Orthorhombic Zr2AuP from first principles

This crystal was derived from Zr2NiP (Amm2) by replacing Ni by Au.

We optimised the atoms and lattice with plane-wave r2SCAN, keeping the symmetry. For comparison we relaxed it with PBEsol.

Computing times, on virtual CPUs of a shared AMD EPYC server
Method | k-points | One run
r2SCAN | 11×12×12 | 80 s on 1 CPU
PBEsol | 11×12×12 | 53 s on 1 CPU
HSE06 | 9×10×10 | 51 s on 6 CPUs
One run is the wall time to compute the 4-atom cell from scratch, at fixed geometry with those k-points, plus any analysis of its bands, orbitals and charges, which differs between methods.

The formation energy's elemental references include orthorhombic P. The plasma energy is the unscreened one, from the bands' slopes on the Fermi surface, which was sampled on a fine grid of its own, and not on the k-mesh. It is not the plasmon's energy, which is shifted by transitions between bands. Among metals that have been measured, Drude fits to optical data mostly come within 10% of such values for simple and noble metals. They are up to about 40% lower for transition metals and their compounds, and lower still for strongly correlated ones. The mean over directions is a root mean square. Spin-orbit coupling can matter with Au: in tests on metals with 5d elements, it lowered the plasma energy by 5% typically and 17% at most. The resistivity is only the part that phonons cause in a perfect, ordered crystal, by the Boltzmann equation with harmonic phonons and no thermal expansion. In tests, half of 74 compounds measured 1.1 to 2 times r2SCAN's value, or 1.2 to 2.1 times PBEsol's, in part from their defects. A quarter measured more, carbides often several times as much, and a few about a third less than was computed. Spin-orbit coupling is left out, and can matter with Au: in tests with Ta, W, Re, Ir and Pt, leaving it out put the resistivity 4 to 36% low. With a mean free path under about 3 nm a real metal's resistivity begins to saturate. That is left out, and may be why PBEsol puts titanium's and vanadium's about 25% high. The mean over directions is the inverse of the mean conductivity, and is near a polycrystal's value.

The crystal is orthorhombic (Amm2). Its primitive cell in extended XYZ format, in Å:
4
Lattice="3.7609 0 0 0 1.899 5.2875 0 -1.899 5.2875" pbc="T T T"
P 1.88 0 4.663
Au 0 0 2.94
Zr 0 0 0.034
Zr 1.88 0 7.329

Formation energy (eV/atom): r2SCAN gives −0.942, PBEsol gives −0.926
Volume per atom (Å³): r2SCAN gives 18.88, PBEsol gives 18.37
Resistivity from phonons at 300 K (mean over directions), in μΩ cm: PBEsol gives 65.5
Drude plasma energy (mean over directions), in eV: r2SCAN gives 3.93, PBEsol gives 3.82

It has no band gap in r2SCAN, and the states at the Fermi level are mainly Zr d. It has none in HSE06 either.

At 0 K, r2SCAN finds an imaginary vibration in a supercell of 256 atoms, which may only come from too few k-points, though PBEsol finds no imaginary vibration in a supercell of 256 atoms.